Relaxed structures: Pt3Al

In Pt3Al, one Al atom in 8 was replaced by Ag, Au or Bi. All runs used one cell of 32 atoms, in which the atoms and the lattice relaxed.

Pt3Al (I4/mcm), relaxed in HSE12s:
{"group": "I4/mcm", "cell": {"a": 5.455, "c": 7.826}, "sites": [["Al", "4b", 0, 0.5, 0.25], ["Pt", "4a", 0, 0, 0.25], ["Pt", "8h", 0.2108, 0.2892, 0]]}

Ag substituting for Al in Pt3Al (I4/mcm), 1 in 8, relaxed in r2SCAN:
{"group": "I-4m2", "cell": {"a": 7.81, "c": 15.57}, "sites": [["Ag", "2b", 0, 0, 0.5], ["Al", "2a", 0, 0, 0], ["Al", "2c", 0, 0.5, 0.25], ["Al", "2d", 0, 0.5, 0.75], ["Al", "4e", 0, 0, 0.2534], ["Al", "4f", 0, 0.5, 0.5001], ["Pt", "8g", 0.2447, 0.2447, 0], ["Pt", "8h", 0.2497, 0.2503, 0.25], ["Pt", "8i", 0, 0.2466, 0.1261], ["Pt", "8i", 0, 0.2489, 0.8737], ["Pt", "8i", 0, 0.255, 0.6271], ["Pt", "8i", 0, 0.2569, 0.3732]]}

Ag substituting for Al in Pt3Al (I4/mcm), 1 in 8, relaxed in PBEsol:
{"group": "I-4m2", "cell": {"a": 7.774, "c": 15.506}, "sites": [["Ag", "2b", 0, 0, 0.5], ["Al", "2a", 0, 0, 0], ["Al", "2c", 0, 0.5, 0.25], ["Al", "2d", 0, 0.5, 0.75], ["Al", "4e", 0, 0, 0.2528], ["Al", "4f", 0, 0.5, 0.0001], ["Pt", "8g", 0.2455, 0.2455, 0], ["Pt", "8h", 0.25, 0.25, 0.75], ["Pt", "8i", 0, 0.248, 0.126], ["Pt", "8i", 0, 0.2483, 0.874], ["Pt", "8i", 0, 0.255, 0.6267], ["Pt", "8i", 0, 0.2552, 0.3733]]}

Au substituting for Al in Pt3Al (I4/mcm), 1 in 8, relaxed in r2SCAN:
{"group": "I4/mmm", "cell": {"a": 7.817, "c": 15.569}, "sites": [["Al", "2b", 0, 0, 0.5], ["Al", "4c", 0, 0.5, 0], ["Al", "4d", 0, 0.5, 0.25], ["Al", "4e", 0, 0, 0.2475], ["Au", "2a", 0, 0, 0], ["Pt", "8f", 0.25, 0.25, 0.25], ["Pt", "8h", 0.2446, 0.2446, 0.5], ["Pt", "16n", 0, 0.2476, 0.3739], ["Pt", "16n", 0, 0.2562, 0.1272]]}

Au substituting for Al in Pt3Al (I4/mcm), 1 in 8, relaxed in PBEsol:
{"group": "I4/mmm", "cell": {"a": 7.779, "c": 15.515}, "sites": [["Al", "2b", 0, 0, 0.5], ["Al", "4c", 0, 0.5, 0], ["Al", "4d", 0, 0.5, 0.25], ["Al", "4e", 0, 0, 0.2481], ["Au", "2a", 0, 0, 0], ["Pt", "8f", 0.25, 0.25, 0.25], ["Pt", "8h", 0.2453, 0.2453, 0.5], ["Pt", "16n", 0, 0.248, 0.3741], ["Pt", "16n", 0, 0.2553, 0.127]]}

Bi substituting for Al in Pt3Al (I4/mcm), 1 in 8, relaxed in r2SCAN:
{"group": "I-4m2", "cell": {"a": 7.824, "c": 15.778}, "sites": [["Al", "2a", 0, 0, 0], ["Al", "2c", 0, 0.5, 0.25], ["Al", "2d", 0, 0.5, 0.75], ["Al", "4e", 0, 0, 0.2502], ["Al", "4f", 0, 0.5, 0.5013], ["Bi", "2b", 0, 0, 0.5], ["Pt", "8g", 0.2415, 0.2415, 0], ["Pt", "8h", 0.2466, 0.2534, 0.25], ["Pt", "8i", 0, 0.2198, 0.126], ["Pt", "8i", 0, 0.2328, 0.6307], ["Pt", "8i", 0, 0.2752, 0.8729], ["Pt", "8i", 0, 0.2841, 0.3734]]}

Bi substituting for Al in Pt3Al (I4/mcm), 1 in 8, relaxed in PBEsol:
{"group": "I-4m2", "cell": {"a": 7.801, "c": 15.651}, "sites": [["Al", "2a", 0, 0, 0], ["Al", "2c", 0, 0.5, 0.25], ["Al", "2d", 0, 0.5, 0.75], ["Al", "4e", 0, 0, 0.2506], ["Al", "4f", 0, 0.5, 0.5008], ["Bi", "2b", 0, 0, 0.5], ["Pt", "8g", 0.2417, 0.2417, 0], ["Pt", "8h", 0.2479, 0.2521, 0.25], ["Pt", "8i", 0, 0.2316, 0.1261], ["Pt", "8i", 0, 0.2436, 0.6296], ["Pt", "8i", 0, 0.2634, 0.873], ["Pt", "8i", 0, 0.2728, 0.3727]]}

Bi substituting for Al in Pt3Al (I4/mcm), 1 in 8, relaxed in HSE12s:
{"group": "I-4m2", "cell": {"a": 7.791, "c": 15.68}, "sites": [["Al", "2a", 0, 0, 0], ["Al", "2c", 0, 0.5, 0.25], ["Al", "2d", 0, 0.5, 0.75], ["Al", "4e", 0, 0, 0.2498], ["Al", "4f", 0, 0.5, 0.5011], ["Bi", "2b", 0, 0, 0.5], ["Pt", "8g", 0.2424, 0.2424, 0], ["Pt", "8h", 0.2466, 0.2534, 0.25], ["Pt", "8i", 0, 0.2212, 0.1258], ["Pt", "8i", 0, 0.2334, 0.6303], ["Pt", "8i", 0, 0.2741, 0.8729], ["Pt", "8i", 0, 0.2821, 0.3735]]}
